Relaxed structures: Zr8Ni

In Zr8Ni, a fraction x of the Zr atoms was replaced by Nb. Every composition used one cell of 9 atoms with 8 of these sites, and the atoms and the lattice relaxed.

Zr8Ni (I4/mmm), relaxed in HSE06:
{"group": "I4/mmm", "cell": {"a": 10.914, "c": 3.23}, "sites": [["Ni", "2a", 0, 0, 0], ["Zr", "8h", 0.1546, 0.1546, 0.5], ["Zr", "8i", 0, 0.3293, 0]]}

Zr7NbNi (Fmm2), unstable to distortion according to a learned potential, relaxed in PBEsol:
{"group": "Fmm2", "cell": {"a": 3.22, "b": 14.641, "c": 15.286}, "sites": [["Nb", "4a", 0, 0, 0.3465], ["Ni", "4a", 0, 0, 0.9928], ["Zr", "4a", 0, 0, 0.6617], ["Zr", "8c", 0, 0.1535, 0.5001], ["Zr", "8c", 0, 0.1582, 0.8347], ["Zr", "8c", 0, 0.1655, 0.1647]]}

Zr7NbNi (Fmm2), unstable to distortion according to a learned potential, relaxed in HSE06:
{"group": "Fmm2", "cell": {"a": 3.294, "b": 14.64, "c": 15.568}, "sites": [["Nb", "4a", 0, 0, 0.6511], ["Ni", "4a", 0, 0, 0.0062], ["Zr", "4a", 0, 0, 0.3324], ["Zr", "8c", 0, 0.1527, 0.5008], ["Zr", "8c", 0, 0.155, 0.1664], ["Zr", "8c", 0, 0.1656, 0.838]]}

Zr4Nb4Ni (I4/mmm), unstable to distortion according to a learned potential, relaxed in PBEsol:
{"group": "I4/mmm", "cell": {"a": 9.736, "c": 3.521}, "sites": [["Nb", "8h", 0.1637, 0.1637, 0.5], ["Ni", "2a", 0, 0, 0], ["Zr", "8i", 0, 0.3163, 0]]}

Zr4Nb4Ni (I4/mmm), unstable to distortion according to a learned potential, relaxed in HSE06:
{"group": "I4/mmm", "cell": {"a": 9.802, "c": 3.595}, "sites": [["Nb", "8h", 0.1674, 0.1674, 0.5], ["Ni", "2a", 0, 0, 0], ["Zr", "8i", 0, 0.3141, 0]]}

ZrNb7Ni (Imm2), relaxed in PBEsol:
{"group": "Imm2", "cell": {"a": 3.319, "b": 9.558, "c": 9.759}, "sites": [["Nb", "2a", 0, 0, 0.6721], ["Nb", "4d", 0, 0.322, 0.0062], ["Nb", "4d", 0, 0.3339, 0.6568], ["Nb", "4d", 0, 0.3386, 0.3367], ["Ni", "2a", 0, 0, 0.9971], ["Zr", "2a", 0, 0, 0.3313]]}

ZrNb7Ni (Imm2), relaxed in HSE06:
{"group": "Imm2", "cell": {"a": 3.34, "b": 9.605, "c": 9.849}, "sites": [["Nb", "2a", 0, 0, 0.672], ["Nb", "4d", 0, 0.3212, 0.0086], ["Nb", "4d", 0, 0.3316, 0.6564], ["Nb", "4d", 0, 0.338, 0.336], ["Ni", "2a", 0, 0, 0.9948], ["Zr", "2a", 0, 0, 0.3311]]}

Nb8Ni (I4/mmm), relaxed in HSE06:
{"group": "I4/mmm", "cell": {"a": 9.605, "c": 3.327}, "sites": [["Nb", "8h", 0.1634, 0.1634, 0.5], ["Nb", "8i", 0, 0.3289, 0], ["Ni", "2a", 0, 0, 0]]}
